Relaxed structures: LiGeNbO5

A uniaxial stress strained LiGeNbO5 along [100]. Positive strain is tensile. The atoms and the rest of the lattice relaxed, so that the only stress is the imposed one.

LiGeNbO5 (Pnma), -0.5% uniaxial strain along [100], relaxed in PBE (VASP):
{"group": "Pnma", "cell": {"a": 7.82, "b": 6.775, "c": 7.62}, "sites": [["Ge", "4c", 0.1309, 0.75, 0.6316], ["Li", "4a", 0, 0, 0], ["Nb", "4c", 0.1608, 0.25, 0.7272], ["O", "4c", 0.056, 0.25, 0.5014], ["O", "4c", 0.1163, 0.75, 0.1639], ["O", "4c", 0.1834, 0.25, 0.9985], ["O", "8d", 0.124, 0.5395, 0.7667]]}

LiGeNbO5 (Pnma), -1% uniaxial strain along [100], relaxed in PBE (VASP):
{"group": "Pnma", "cell": {"a": 7.781, "b": 6.78, "c": 7.635}, "sites": [["Ge", "4c", 0.1311, 0.75, 0.6319], ["Li", "4a", 0, 0, 0], ["Nb", "4c", 0.1597, 0.25, 0.7275], ["O", "4c", 0.0563, 0.25, 0.5014], ["O", "4c", 0.1158, 0.75, 0.1649], ["O", "4c", 0.1826, 0.25, 0.9986], ["O", "8d", 0.124, 0.5396, 0.7666]]}

LiGeNbO5 (Pnma), -1.5% uniaxial strain along [100], relaxed in PBE (VASP):
{"group": "Pnma", "cell": {"a": 7.742, "b": 6.785, "c": 7.65}, "sites": [["Ge", "4c", 0.1314, 0.75, 0.6322], ["Li", "4a", 0, 0, 0], ["Nb", "4c", 0.1586, 0.25, 0.7278], ["O", "4c", 0.0566, 0.25, 0.5014], ["O", "4c", 0.1155, 0.75, 0.1657], ["O", "4c", 0.1819, 0.25, 0.9988], ["O", "8d", 0.1241, 0.5397, 0.7666]]}

LiGeNbO5 (Pnma), -1.5% uniaxial strain along [100], other dimensions held, relaxed in PBE (VASP):
{"group": "Pnma", "cell": {"a": 7.742, "b": 6.77, "c": 7.606}, "sites": [["Ge", "4c", 0.1314, 0.75, 0.6332], ["Li", "4a", 0, 0, 0], ["Nb", "4c", 0.1591, 0.25, 0.7278], ["O", "4c", 0.057, 0.25, 0.5003], ["O", "4c", 0.1151, 0.75, 0.1654], ["O", "4c", 0.1817, 0.25, 0], ["O", "8d", 0.1244, 0.5395, 0.7681]]}
